Orthorhombic LiH2AlCO5 from first principles

This crystal was modelled from NaH2AlCO5 (Imma) by replacing Na by Li.

Method
LDA: plane-wave DFT (VASP), gave the structure
HSE06@PBE: hybrid DFT (GPAW), at the LDA geometry
MACE-MPA-0: machine-learned potential, relaxed for itself

Computing times, on virtual CPUs of a shared server
Method | k-points | One run
LDA (VASP) | 5×5×5 | not given
HSE06@PBE (GPAW) | 3×3×3 | 7.2 min on 4 CPUs
MACE-MPA-0 | n/a | 1.2 s on 1 CPU
One run is the wall time to compute the 20-atom cell from scratch, at fixed geometry with those k-points, plus any analysis of its bands, orbitals and charges, which differs between methods.

The HSE06@PBE k-mesh misses a band edge, which was reached by a step of 0.12 eV along the LDA bands. The formation energy's elemental references include diamond-cubic C.

Properties
Method | Band gap (eV) | Formation energy (eV/atom) | Volume per atom (Å³) | Bulk modulus (GPa)
LDA | 5.14 | −2.181 | 8.70 | n/a
HSE06@PBE | 7.46 | n/a | n/a | n/a
MACE-MPA-0 | n/a | −2.011 | 9.45 | 74

In LDA the gap is indirect; the valence edge is mainly O p; the conduction edge is mainly C p and O p.

Stability
At 0 K, MACE-MPA-0 finds it unstable, with imaginary vibration at the zone centre (down to 129i cm⁻¹).

Structure
The crystal is orthorhombic (Imma). Its primitive cell in POSCAR format:
LiH2AlCO5
1.0
-2.7518 3.3522 4.7157
2.7518 -3.3522 4.7157
2.7518 3.3522 -4.7157
H C O Li Al
4 2 10 2 2
Direct
0.2038 0.267 0.9368
0.1698 0.733 0.4368
0.7962 0.733 0.0632
0.8302 0.267 0.5632
0.7698 0.5198 0.25
0.2302 0.4802 0.75
0.9039 0.6539 0.25
0.0961 0.3461 0.75
0.7019 0.6559 0.454
0.2981 0.3441 0.546
0.2981 0.7521 0.954
0.7019 0.2479 0.046
0.2827 0.2135 0.0691
0.3556 0.7865 0.5691
0.7173 0.7865 0.9309
0.6444 0.2135 0.4309
0.5 0 0.5
0 0 0
0.5 0.5 0.5
0.5 0 0